Relaxed structures: MgSO4

Hydrostatic pressure was applied to MgSO4. The atoms and the lattice relaxed at each pressure.

MgSO4 (Cmcm), relaxed in PBEsol (Quantum ESPRESSO):
{"group": "Cmcm", "cell": {"a": 5.183, "b": 7.931, "c": 6.507}, "sites": [["Mg", "4a", 0, 0, 0], ["O", "8f", 0, 0.2489, 0.562], ["O", "8g", 0.2358, 0.462, 0.75], ["S", "4c", 0, 0.3504, 0.75]]}

MgSO4 (Cmcm), at 2.5 GPa, relaxed in r2SCAN (VASP):
{"group": "Cmcm", "cell": {"a": 5.153, "b": 7.787, "c": 6.321}, "sites": [["Mg", "4a", 0, 0, 0], ["O", "8f", 0, 0.2518, 0.5585], ["O", "8g", 0.2348, 0.4664, 0.75], ["S", "4c", 0, 0.354, 0.75]]}

MgSO4 (Cmcm), at 2.5 GPa, relaxed in PBEsol (Quantum ESPRESSO):
{"group": "Cmcm", "cell": {"a": 5.165, "b": 7.829, "c": 6.39}, "sites": [["Mg", "4a", 0, 0, 0], ["O", "8f", 0, 0.252, 0.5582], ["O", "8g", 0.2361, 0.4669, 0.75], ["S", "4c", 0, 0.3539, 0.75]]}

MgSO4 (Cmcm), at 5 GPa, relaxed in r2SCAN (VASP):
{"group": "Cmcm", "cell": {"a": 5.138, "b": 7.708, "c": 6.232}, "sites": [["Mg", "4a", 0, 0, 0], ["O", "8f", 0, 0.254, 0.5556], ["O", "8g", 0.235, 0.4699, 0.75], ["S", "4c", 0, 0.3565, 0.75]]}

MgSO4 (Cmcm), at 5 GPa, relaxed in PBEsol (Quantum ESPRESSO):
{"group": "Cmcm", "cell": {"a": 5.15, "b": 7.738, "c": 6.291}, "sites": [["Mg", "4a", 0, 0, 0], ["O", "8f", 0, 0.2545, 0.555], ["O", "8g", 0.2363, 0.4711, 0.75], ["S", "4c", 0, 0.3569, 0.75]]}

MgSO4 (Cmcm), at 7.5 GPa, relaxed in r2SCAN (VASP):
{"group": "Cmcm", "cell": {"a": 5.125, "b": 7.637, "c": 6.154}, "sites": [["Mg", "4a", 0, 0, 0], ["O", "8f", 0, 0.2558, 0.553], ["O", "8g", 0.2352, 0.4729, 0.75], ["S", "4c", 0, 0.3586, 0.75]]}

MgSO4 (Cmcm), at 7.5 GPa, relaxed in PBEsol (Quantum ESPRESSO):
{"group": "Cmcm", "cell": {"a": 5.136, "b": 7.658, "c": 6.207}, "sites": [["Mg", "4a", 0, 0, 0], ["O", "8f", 0, 0.2566, 0.5521], ["O", "8g", 0.2365, 0.4746, 0.75], ["S", "4c", 0, 0.3593, 0.75]]}

MgSO4 (Cmcm), at 7.5 GPa, relaxed in LDA (VASP):
{"group": "Cmcm", "cell": {"a": 5.091, "b": 7.549, "c": 6.075}, "sites": [["Mg", "4a", 0, 0, 0], ["O", "8f", 0, 0.257, 0.5493], ["O", "8g", 0.2369, 0.4764, 0.75], ["S", "4c", 0, 0.3605, 0.75]]}
